Relaxed structures: TaNb3Bi4

Hydrostatic pressure was applied to TaNb3Bi4. The atoms and the lattice relaxed at each pressure.

TaNb3Bi4 (Pmm2), relaxed in PBE+rVV10L (VASP):
{"group": "Pmm2", "cell": {"a": 3.843, "b": 3.856, "c": 12.465}, "sites": [["Bi", "1a", 0, 0, 0.0805], ["Bi", "1b", 0, 0.5, 0.8301], ["Bi", "1c", 0.5, 0, 0.3303], ["Bi", "1d", 0.5, 0.5, 0.5799], ["Nb", "1a", 0, 0, 0.503], ["Nb", "1b", 0, 0.5, 0.2528], ["Nb", "1d", 0.5, 0.5, 0.0022], ["Ta", "1c", 0.5, 0, 0.7517]]}

TaNb3Bi4 (Pmm2), relaxed in MS2 (VASP):
{"group": "Pmm2", "cell": {"a": 3.81, "b": 3.817, "c": 12.333}, "sites": [["Bi", "1a", 0, 0, 0.0803], ["Bi", "1b", 0, 0.5, 0.8298], ["Bi", "1c", 0.5, 0, 0.3304], ["Bi", "1d", 0.5, 0.5, 0.5802], ["Nb", "1a", 0, 0, 0.503], ["Nb", "1b", 0, 0.5, 0.2529], ["Nb", "1d", 0.5, 0.5, 0.002], ["Ta", "1c", 0.5, 0, 0.7519]]}

TaNb3Bi4 (Pmm2), relaxed in WC (SIESTA):
{"group": "Pmm2", "cell": {"a": 3.835, "b": 3.842, "c": 12.427}, "sites": [["Bi", "1a", 0, 0, 0.0804], ["Bi", "1b", 0, 0.5, 0.8301], ["Bi", "1c", 0.5, 0, 0.3304], ["Bi", "1d", 0.5, 0.5, 0.58], ["Nb", "1a", 0, 0, 0.5029], ["Nb", "1b", 0, 0.5, 0.2528], ["Nb", "1d", 0.5, 0.5, 0.0022], ["Ta", "1c", 0.5, 0, 0.7517]]}

TaNb3Bi4 (Pmm2), at 1.5 GPa, relaxed in PBE (GPAW):
{"group": "Pmm2", "cell": {"a": 3.83, "b": 3.84, "c": 12.445}, "sites": [["Bi", "1a", 0, 0, 0.0808], ["Bi", "1b", 0, 0.5, 0.8306], ["Bi", "1c", 0.5, 0, 0.3304], ["Bi", "1d", 0.5, 0.5, 0.5797], ["Nb", "1a", 0, 0, 0.5025], ["Nb", "1b", 0, 0.5, 0.2527], ["Nb", "1d", 0.5, 0.5, 0.0024], ["Ta", "1c", 0.5, 0, 0.7514]]}

TaNb3Bi4 (Pmm2), at 1.5 GPa, relaxed in MS2 (VASP):
{"group": "Pmm2", "cell": {"a": 3.798, "b": 3.806, "c": 12.262}, "sites": [["Bi", "1a", 0, 0, 0.0802], ["Bi", "1b", 0, 0.5, 0.8297], ["Bi", "1c", 0.5, 0, 0.3302], ["Bi", "1d", 0.5, 0.5, 0.58], ["Nb", "1a", 0, 0, 0.5032], ["Nb", "1b", 0, 0.5, 0.253], ["Nb", "1d", 0.5, 0.5, 0.0022], ["Ta", "1c", 0.5, 0, 0.7521]]}

TaNb3Bi4 (Pmm2), at 1.5 GPa, relaxed in WC (SIESTA):
{"group": "Pmm2", "cell": {"a": 3.822, "b": 3.83, "c": 12.352}, "sites": [["Bi", "1a", 0, 0, 0.0803], ["Bi", "1b", 0, 0.5, 0.83], ["Bi", "1c", 0.5, 0, 0.3302], ["Bi", "1d", 0.5, 0.5, 0.5798], ["Nb", "1a", 0, 0, 0.503], ["Nb", "1b", 0, 0.5, 0.2529], ["Nb", "1d", 0.5, 0.5, 0.0024], ["Ta", "1c", 0.5, 0, 0.7519]]}

TaNb3Bi4 (Pmm2), at 3 GPa, relaxed in PBE (GPAW):
{"group": "Pmm2", "cell": {"a": 3.818, "b": 3.828, "c": 12.367}, "sites": [["Bi", "1a", 0, 0, 0.0806], ["Bi", "1b", 0, 0.5, 0.8305], ["Bi", "1c", 0.5, 0, 0.3302], ["Bi", "1d", 0.5, 0.5, 0.5795], ["Nb", "1a", 0, 0, 0.5027], ["Nb", "1b", 0, 0.5, 0.2529], ["Nb", "1d", 0.5, 0.5, 0.0026], ["Ta", "1c", 0.5, 0, 0.7516]]}

TaNb3Bi4 (Pmm2), at 3 GPa, relaxed in MS2 (VASP):
{"group": "Pmm2", "cell": {"a": 3.787, "b": 3.795, "c": 12.194}, "sites": [["Bi", "1a", 0, 0, 0.08], ["Bi", "1b", 0, 0.5, 0.8296], ["Bi", "1c", 0.5, 0, 0.33], ["Bi", "1d", 0.5, 0.5, 0.5798], ["Nb", "1a", 0, 0, 0.5033], ["Nb", "1b", 0, 0.5, 0.2532], ["Nb", "1d", 0.5, 0.5, 0.0023], ["Ta", "1c", 0.5, 0, 0.7522]]}

TaNb3Bi4 (Pmm2), at 3 GPa, relaxed in WC (SIESTA):
{"group": "Pmm2", "cell": {"a": 3.811, "b": 3.819, "c": 12.281}, "sites": [["Bi", "1a", 0, 0, 0.0801], ["Bi", "1b", 0, 0.5, 0.8298], ["Bi", "1c", 0.5, 0, 0.33], ["Bi", "1d", 0.5, 0.5, 0.5796], ["Nb", "1a", 0, 0, 0.5032], ["Nb", "1b", 0, 0.5, 0.2531], ["Nb", "1d", 0.5, 0.5, 0.0026], ["Ta", "1c", 0.5, 0, 0.7521]]}

TaNb3Bi4 (Pmm2), at 6 GPa, relaxed in PBE (GPAW):
{"group": "Pmm2", "cell": {"a": 3.795, "b": 3.807, "c": 12.224}, "sites": [["Bi", "1a", 0, 0, 0.0803], ["Bi", "1b", 0, 0.5, 0.8302], ["Bi", "1c", 0.5, 0, 0.3298], ["Bi", "1d", 0.5, 0.5, 0.5791], ["Nb", "1a", 0, 0, 0.503], ["Nb", "1b", 0, 0.5, 0.2532], ["Nb", "1d", 0.5, 0.5, 0.0029], ["Ta", "1c", 0.5, 0, 0.7521]]}

TaNb3Bi4 (Pmm2), at 6 GPa, relaxed in PBE+rVV10L (VASP):
{"group": "Pmm2", "cell": {"a": 3.796, "b": 3.812, "c": 12.17}, "sites": [["Bi", "1a", 0, 0, 0.0798], ["Bi", "1b", 0, 0.5, 0.8295], ["Bi", "1c", 0.5, 0, 0.3295], ["Bi", "1d", 0.5, 0.5, 0.5791], ["Nb", "1a", 0, 0, 0.5037], ["Nb", "1b", 0, 0.5, 0.2535], ["Nb", "1d", 0.5, 0.5, 0.003], ["Ta", "1c", 0.5, 0, 0.7525]]}

TaNb3Bi4 (Pmm2), at 6 GPa, relaxed in MS2 (VASP):
{"group": "Pmm2", "cell": {"a": 3.766, "b": 3.776, "c": 12.065}, "sites": [["Bi", "1a", 0, 0, 0.0797], ["Bi", "1b", 0, 0.5, 0.8293], ["Bi", "1c", 0.5, 0, 0.3297], ["Bi", "1d", 0.5, 0.5, 0.5794], ["Nb", "1a", 0, 0, 0.5036], ["Nb", "1b", 0, 0.5, 0.2535], ["Nb", "1d", 0.5, 0.5, 0.0027], ["Ta", "1c", 0.5, 0, 0.7526]]}

TaNb3Bi4 (Pmm2), at 6 GPa, relaxed in WC (SIESTA):
{"group": "Pmm2", "cell": {"a": 3.791, "b": 3.801, "c": 12.144}, "sites": [["Bi", "1a", 0, 0, 0.0798], ["Bi", "1b", 0, 0.5, 0.8295], ["Bi", "1c", 0.5, 0, 0.3296], ["Bi", "1d", 0.5, 0.5, 0.5792], ["Nb", "1a", 0, 0, 0.5035], ["Nb", "1b", 0, 0.5, 0.2535], ["Nb", "1d", 0.5, 0.5, 0.003], ["Ta", "1c", 0.5, 0, 0.7525]]}
